Crystal record: BaHgGa2Al (I-4m2)

This crystal was built from BaZnGa2Al (I-4m2) by replacing Zn by Hg.

Method
Structure relaxed by r2SCAN in our DFT code. Relaxed separately: the hybrid HSE06 (our DFT code), PBEsol (our DFT code) and the machine-learned potential PET-MAD-S 1.6.

Computing times, on virtual CPUs of a shared AMD EPYC server
Method | k-points | One run
r2SCAN (our DFT code) | 8×8×8 | 46 s on 1 CPU
r2SCAN (GPAW) | 8×8×8 | not given
PBEsol (our DFT code) | 8×8×8 | 32 s on 1 CPU
MS2 (GPAW) | 8×8×8 | not given
HSE06 (our DFT code) | 7×7×7 | 46 s on 4 CPUs
PET-MAD-S 1.6 | n/a | under 1 s on 1 CPU
One run is the wall time to compute the 5-atom cell from scratch, at fixed geometry with those k-points, plus any analysis of its bands, orbitals and charges, which differs between methods.

HSE06 tends to make a metal's bands too wide and its moments too large, so a GGA is often nearer to measurement. The density of states is a broadened average over interpolated bands, and can be 20% or more from the value at the Fermi level itself.

Structure
The crystal is tetragonal (I-4m2). Its primitive cell in POSCAR format:
BaHgGa2Al
1.0
0 -4.5622 0
0 0 4.5622
-5.6717 -2.2811 -2.2811
Al Hg Ga Ba
1 1 2 1
Direct
0.75 0.75 0.5
0.25 0.25 0.5
0.3848 0.6152 0.2304
0.6152 0.3848 0.7696
0 0 0

Properties
Property | r2SCAN | HSE06 | PBEsol | PET-MAD-S 1.6
Formation energy (eV/atom) | −0.423 | −0.419 | −0.426 | −0.436
Volume per atom (Å³) | 23.61 | 23.73 | 22.84 | 23.75
Bulk modulus (GPa) | n/a | 51 | 56 | 49
Density of states at E_F (states/eV per atom) | 0.29 | 0.25 | 0.30 | n/a
Shear modulus (GPa) | n/a | 37 | 36 | 32
Debye temperature from elasticity (K) | n/a | 261 | 257 | 243
Highest phonon at Γ (cm⁻¹) | 228 | 226 | 225 | 227

It has no band gap in r2SCAN. It has none in HSE06 either.

Stability
At 0 K, r2SCAN finds no imaginary vibration at the zone centre.